Relaxed structures: Mg3HfPd4

In Mg3HfPd4, every Hf atom was replaced by Ti, Zr or Ta. Each began in the structure of Mg3HfPd4, and the atoms and the lattice relaxed within its symmetry.

Mg3HfPd4 (P4/mmm), relaxed in r2SCAN (our DFT code):
{"group": "P4/mmm", "cell": {"a": 3.202, "c": 12.901}, "sites": [["Hf", "1b", 0, 0, 0.5], ["Mg", "1a", 0, 0, 0], ["Mg", "2g", 0, 0, 0.2419], ["Pd", "2h", 0.5, 0.5, 0.1214], ["Pd", "2h", 0.5, 0.5, 0.3726]]}

Mg3HfPd4 (P4/mmm), relaxed in PBEsol (our DFT code):
{"group": "P4/mmm", "cell": {"a": 3.153, "c": 13.051}, "sites": [["Hf", "1b", 0, 0, 0.5], ["Mg", "1a", 0, 0, 0], ["Mg", "2g", 0, 0, 0.2426], ["Pd", "2h", 0.5, 0.5, 0.1214], ["Pd", "2h", 0.5, 0.5, 0.3707]]}

Mg3HfPd4 (P4/mmm), relaxed in mBEEF (VASP):
{"group": "P4/mmm", "cell": {"a": 3.167, "c": 12.956}, "sites": [["Hf", "1b", 0, 0, 0.5], ["Mg", "1a", 0, 0, 0], ["Mg", "2g", 0, 0, 0.2428], ["Pd", "2h", 0.5, 0.5, 0.1217], ["Pd", "2h", 0.5, 0.5, 0.3738]]}

Mg3HfPd4 (P4/mmm), relaxed in HSEsol (our DFT code):
{"group": "P4/mmm", "cell": {"a": 3.244, "c": 12.351}, "sites": [["Hf", "1b", 0, 0, 0.5], ["Mg", "1a", 0, 0, 0], ["Mg", "2g", 0, 0, 0.2417], ["Pd", "2h", 0.5, 0.5, 0.1222], ["Pd", "2h", 0.5, 0.5, 0.374]]}

Mg3HfPd4 (P4/mmm), relaxed in HSE06 (our DFT code):
{"group": "P4/mmm", "cell": {"a": 3.273, "c": 12.471}, "sites": [["Hf", "1b", 0, 0, 0.5], ["Mg", "1a", 0, 0, 0], ["Mg", "2g", 0, 0, 0.2418], ["Pd", "2h", 0.5, 0.5, 0.1223], ["Pd", "2h", 0.5, 0.5, 0.3743]]}

Mg3TiPd4 (P4/mmm), relaxed in PBEsol (our DFT code):
{"group": "P4/mmm", "cell": {"a": 3.082, "c": 13.138}, "sites": [["Mg", "1a", 0, 0, 0], ["Mg", "2g", 0, 0, 0.2508], ["Pd", "2h", 0.5, 0.5, 0.1257], ["Pd", "2h", 0.5, 0.5, 0.3834], ["Ti", "1b", 0, 0, 0.5]]}

Mg3TiPd4 (P4/mmm), relaxed in mBEEF (VASP):
{"group": "P4/mmm", "cell": {"a": 3.095, "c": 13.068}, "sites": [["Mg", "1a", 0, 0, 0], ["Mg", "2g", 0, 0, 0.25], ["Pd", "2h", 0.5, 0.5, 0.1252], ["Pd", "2h", 0.5, 0.5, 0.3833], ["Ti", "1b", 0, 0, 0.5]]}

Mg3TiPd4 (P4/mmm), relaxed in HSEsol (our DFT code):
{"group": "P4/mmm", "cell": {"a": 3.109, "c": 12.881}, "sites": [["Mg", "1a", 0, 0, 0], ["Mg", "2g", 0, 0, 0.2524], ["Pd", "2h", 0.5, 0.5, 0.1265], ["Pd", "2h", 0.5, 0.5, 0.3866], ["Ti", "1b", 0, 0, 0.5]]}

Mg3TiPd4 (P4/mmm), relaxed in HSE06 (our DFT code):
{"group": "P4/mmm", "cell": {"a": 3.138, "c": 12.992}, "sites": [["Mg", "1a", 0, 0, 0], ["Mg", "2g", 0, 0, 0.2525], ["Pd", "2h", 0.5, 0.5, 0.1266], ["Pd", "2h", 0.5, 0.5, 0.3865], ["Ti", "1b", 0, 0, 0.5]]}

Mg3ZrPd4 (P4/mmm), relaxed in PBEsol (our DFT code):
{"group": "P4/mmm", "cell": {"a": 3.085, "c": 13.523}, "sites": [["Mg", "1a", 0, 0, 0], ["Mg", "2g", 0, 0, 0.2406], ["Pd", "2h", 0.5, 0.5, 0.1199], ["Pd", "2h", 0.5, 0.5, 0.3627], ["Zr", "1b", 0, 0, 0.5]]}

Mg3ZrPd4 (P4/mmm), relaxed in mBEEF (VASP):
{"group": "P4/mmm", "cell": {"a": 3.134, "c": 13.231}, "sites": [["Mg", "1a", 0, 0, 0], ["Mg", "2g", 0, 0, 0.2403], ["Pd", "2h", 0.5, 0.5, 0.1196], ["Pd", "2h", 0.5, 0.5, 0.3641], ["Zr", "1b", 0, 0, 0.5]]}

Mg3ZrPd4 (P4/mmm), relaxed in HSE06 (our DFT code):
{"group": "P4/mmm", "cell": {"a": 3.135, "c": 13.429}, "sites": [["Mg", "1a", 0, 0, 0], ["Mg", "2g", 0, 0, 0.2411], ["Pd", "2h", 0.5, 0.5, 0.1199], ["Pd", "2h", 0.5, 0.5, 0.3636], ["Zr", "1b", 0, 0, 0.5]]}

Mg3TaPd4 (P4/mmm), relaxed in mBEEF (VASP):
{"group": "P4/mmm", "cell": {"a": 2.935, "c": 14.355}, "sites": [["Mg", "1a", 0, 0, 0], ["Mg", "2g", 0, 0, 0.2437], ["Pd", "2h", 0.5, 0.5, 0.122], ["Pd", "2h", 0.5, 0.5, 0.3703], ["Ta", "1b", 0, 0, 0.5]]}

Mg3TaPd4 (P4/mmm), relaxed in HSEsol (our DFT code):
{"group": "P4/mmm", "cell": {"a": 2.919, "c": 14.411}, "sites": [["Mg", "1a", 0, 0, 0], ["Mg", "2g", 0, 0, 0.2436], ["Pd", "2h", 0.5, 0.5, 0.1218], ["Pd", "2h", 0.5, 0.5, 0.369], ["Ta", "1b", 0, 0, 0.5]]}

Mg3TaPd4 (P4/mmm), relaxed in HSE06 (our DFT code):
{"group": "P4/mmm", "cell": {"a": 2.948, "c": 14.511}, "sites": [["Mg", "1a", 0, 0, 0], ["Mg", "2g", 0, 0, 0.2437], ["Pd", "2h", 0.5, 0.5, 0.1218], ["Pd", "2h", 0.5, 0.5, 0.369], ["Ta", "1b", 0, 0, 0.5]]}

Mg3TaPd4 (P4/mmm), held on the lattice of Mg3HfPd4, relaxed in r2SCAN (our DFT code):
{"group": "P4/mmm", "cell": {"a": 3.201, "c": 12.912}, "sites": [["Mg", "1a", 0, 0, 0], ["Mg", "2g", 0, 0, 0.2442], ["Pd", "2h", 0.5, 0.5, 0.1221], ["Pd", "2h", 0.5, 0.5, 0.3729], ["Ta", "1b", 0, 0, 0.5]]}

Mg3TaPd4 (P4/mmm), held on the lattice of Mg3HfPd4, relaxed in PBEsol (our DFT code):
{"group": "P4/mmm", "cell": {"a": 3.153, "c": 13.05}, "sites": [["Mg", "1a", 0, 0, 0], ["Mg", "2g", 0, 0, 0.2445], ["Pd", "2h", 0.5, 0.5, 0.1219], ["Pd", "2h", 0.5, 0.5, 0.3714], ["Ta", "1b", 0, 0, 0.5]]}

Mg3TaPd4 (P4/mmm), held on the lattice of Mg3HfPd4, relaxed in mBEEF (VASP):
{"group": "P4/mmm", "cell": {"a": 3.168, "c": 12.949}, "sites": [["Mg", "1a", 0, 0, 0], ["Mg", "2g", 0, 0, 0.2449], ["Pd", "2h", 0.5, 0.5, 0.1225], ["Pd", "2h", 0.5, 0.5, 0.3741], ["Ta", "1b", 0, 0, 0.5]]}

Mg3TaPd4 (P4/mmm), held on the lattice of Mg3HfPd4, relaxed in HSEsol (our DFT code):
{"group": "P4/mmm", "cell": {"a": 3.244, "c": 12.345}, "sites": [["Mg", "1a", 0, 0, 0], ["Mg", "2g", 0, 0, 0.2464], ["Pd", "2h", 0.5, 0.5, 0.1245], ["Pd", "2h", 0.5, 0.5, 0.3837], ["Ta", "1b", 0, 0, 0.5]]}

Mg3TaPd4 (P4/mmm), held on the lattice of Mg3HfPd4, relaxed in HSE06 (our DFT code):
{"group": "P4/mmm", "cell": {"a": 3.273, "c": 12.478}, "sites": [["Mg", "1a", 0, 0, 0], ["Mg", "2g", 0, 0, 0.2469], ["Pd", "2h", 0.5, 0.5, 0.1247], ["Pd", "2h", 0.5, 0.5, 0.3851], ["Ta", "1b", 0, 0, 0.5]]}
